Trigonal NbMo2Si3C6 from first principles

The starting structure is that of SiC (P6_3mc), with 1/6 of the Si replaced by Nb and 1/3 of the Si replaced by Mo in one ordered arrangement.

How was it computed?
The geometry is from r2SCAN (VASP, 520 eV cutoff) under symmetry constraints. Single-point runs followed with the hybrid HSE06 (VASP). Values from PBEsol (VASP) follow a separate relaxation.

Computing times, on virtual CPUs of a shared Intel Xeon server
Method | k-points | One run
r2SCAN (VASP) | 11×11×2 | not given
r2SCAN (GPAW) | 11×11×2 | 2.6 min on 6 CPUs
PBEsol (VASP) | 11×11×2 | not given
SCAN (VASP) | 11×11×2 | not given
TASK (VASP) | 11×11×2 | not given
HSE06 (VASP) | 10×10×2 | not given
N12-SX (VASP) | 10×10×2 | not given
One run is the wall time to compute the 12-atom cell from scratch, at fixed geometry with those k-points, plus any analysis of its bands, orbitals and charges, which differs between methods. HSE06 (VASP) takes its exact exchange from every second k-point along each axis. N12-SX (VASP) takes its exact exchange from every second k-point along each axis.

A machine-learned potential finds that this structure, once disturbed, distorts and gains at least 87 meV per atom. The formation energy's elemental references include diamond-cubic C. HSE06 tends to make a metal's bands too wide and its moments too large, so a GGA is often nearer to measurement. The density of states is a broadened average over interpolated bands, and can be 20% or more from the value at the Fermi level itself.

Where are the atoms?
The crystal is trigonal (P3m1). Its primitive cell in POSCAR format:
NbMo2Si3C6
1.0
3.1378 0 0
-1.5689 2.7174 0
0 0 16.5653
C Si Nb Mo
6 3 1 2
Direct
0 0 0.8899
0 0 0.3733
0.3333 0.6667 0.7072
0.6667 0.3333 0.1911
0.6667 0.3333 0.5577
0.3333 0.6667 0.0402
0.6667 0.3333 0.6728
0.3333 0.6667 0.1573
0 0 0.005
0 0 0.4972
0.3333 0.6667 0.8353
0.6667 0.3333 0.3192

What does the calculation predict?
Property | r2SCAN | HSE06 | PBEsol
Formation energy (eV/atom) | 0.099 | n/a | 0.181
Volume per atom (Å³) | 11.77 | n/a | 11.63
Density of states within 0.4 eV of E_F (states/eV per atom) | 0.40 | 0.27 | 0.41

It has no band gap in r2SCAN, and the states at the Fermi level are mainly Mo d. It has none in HSE06 or N12-SX either.

What is known of its stability?
At 0 K, the machine-learned potential PET-OMat-S finds a vibration that is very soft or unstable. In r2SCAN it is unstable against its elements.